Relaxed structures: Ag2Ni3Sn2

Biaxial strain was applied to Ag2Ni3Sn2 in the (001) plane. Positive strain is tensile. Indices refer to the conventional cell of the ordered crystal (C2/m). The atoms and the rest of the lattice relaxed, so that the only stress is the imposed one.

Ag2Ni3Sn2 (C2/m), -1.2% biaxial strain in the (001) plane, relaxed in PBEsol (VASP):
{"group": "C2/m", "cell": {"a": 11.583, "b": 3.943, "c": 5.384, "beta": 110.06}, "sites": [["Ag", "4i", 0.1814, 0, 0.8227], ["Ni", "2a", 0, 0, 0], ["Ni", "4i", 0.2108, 0, 0.3455], ["Sn", "4i", 0.0692, 0.5, 0.3137]]}

Ag2Ni3Sn2 (C2/m), -2.4% biaxial strain in the (001) plane, relaxed in PBEsol (VASP):
{"group": "C2/m", "cell": {"a": 11.44, "b": 3.895, "c": 5.487, "beta": 110.46}, "sites": [["Ag", "4i", 0.1809, 0, 0.8218], ["Ni", "2a", 0, 0, 0], ["Ni", "4i", 0.2116, 0, 0.3466], ["Sn", "4i", 0.0658, 0.5, 0.3123]]}

Ag2Ni3Sn2 (C2/m), -3.6% biaxial strain in the (001) plane, relaxed in PBEsol (VASP):
{"group": "C2/m", "cell": {"a": 11.3, "b": 3.847, "c": 5.612, "beta": 111.11}, "sites": [["Ag", "4i", 0.1806, 0, 0.8208], ["Ni", "2a", 0, 0, 0], ["Ni", "4i", 0.2125, 0, 0.3487], ["Sn", "4i", 0.0615, 0.5, 0.3105]]}

Ag2Ni3Sn2 (C2/m), -3.6% biaxial strain in the (001) plane, other dimensions held, relaxed in PBEsol (VASP):
{"group": "C2/m", "cell": {"a": 11.306, "b": 3.847, "c": 5.28, "beta": 109.35}, "sites": [["Ag", "4i", 0.1795, 0, 0.8197], ["Ni", "2a", 0, 0, 0], ["Ni", "4i", 0.2115, 0, 0.3429], ["Sn", "4i", 0.0672, 0.5, 0.3144]]}
